Crystal record: La4AgZn2Al (R-3m)

The starting structure is a calculated one from the Alexandria database (agm004799090).

Method
r2SCAN: meta-GGA DFT (our DFT code), gave the structure
HSE06: hybrid DFT (our DFT code), at the r2SCAN geometry
PBEsol: plane-wave DFT (our DFT code), relaxed for itself
PET-MAD-S 1.6: machine-learned potential, relaxed for itself

Computing times, on virtual CPUs of a shared AMD EPYC server
Method | k-points | One run
r2SCAN (our DFT code) | 8×8×8 | 88 s on 1 CPU
r2SCAN (VASP) | 8×8×8 | not given
PBEsol (our DFT code) | 8×8×8 | 58 s on 1 CPU
mBEEF (VASP) | 8×8×8 | not given
r2SCAN+SOC (our DFT code) | 8×8×8 | 1.9 min on 2 CPUs
HSE06 (our DFT code) | 8×8×8 | 59 s on 16 CPUs
PET-MAD-S 1.6 | n/a | under 1 s on 1 CPU
One run is the wall time to compute the 8-atom cell from scratch, at fixed geometry with those k-points, plus any analysis of its bands, orbitals and charges, which differs between methods.

HSE06 tends to make a metal's bands too wide and its moments too large, so a GGA is often nearer to measurement. The density of states is a broadened average over interpolated bands, and can be 20% or more from the value at the Fermi level itself.

Structure
data_La4AgZn2Al
_symmetry_space_group_name_H-M 'R-3m'
_symmetry_Int_Tables_number 166
_cell_length_a 5.351
_cell_length_b 5.351
_cell_length_c 26.285
_cell_angle_alpha 90
_cell_angle_beta 90
_cell_angle_gamma 120
loop_
_atom_site_label
_atom_site_fract_x
_atom_site_fract_y
_atom_site_fract_z
Al1 0 0 0.5
Zn1 0 0 0.2474
Ag1 0 0 0
La1 0 0 0.1248
La2 0 0 0.3753

Properties
Property | Method and value
Formation energy (eV/atom) | r2SCAN gives −0.321, PBEsol gives −0.274, PET-MAD-S 1.6 gives −0.330
Volume per atom (Å³) | r2SCAN gives 27.16, PBEsol gives 25.82, PET-MAD-S 1.6 gives 27.03
Bulk modulus (GPa) | PBEsol gives 54, PET-MAD-S 1.6 gives 48
Density of states at E_F (states/eV per atom) | r2SCAN gives 0.94, HSE06 gives 0.80, PBEsol gives 0.97
Shear modulus (GPa) | PBEsol gives 23, PET-MAD-S 1.6 gives 14
Debye temperature from elasticity (K) | PBEsol gives 211, PET-MAD-S 1.6 gives 166

It has no band gap in r2SCAN, and the states at the Fermi level are mainly La d. It has none in HSE06 either.

Stability
At 0 K, PBEsol finds no imaginary vibration at the zone centre, though PET-MAD-S 1.6 finds a vibration that is very soft or unstable.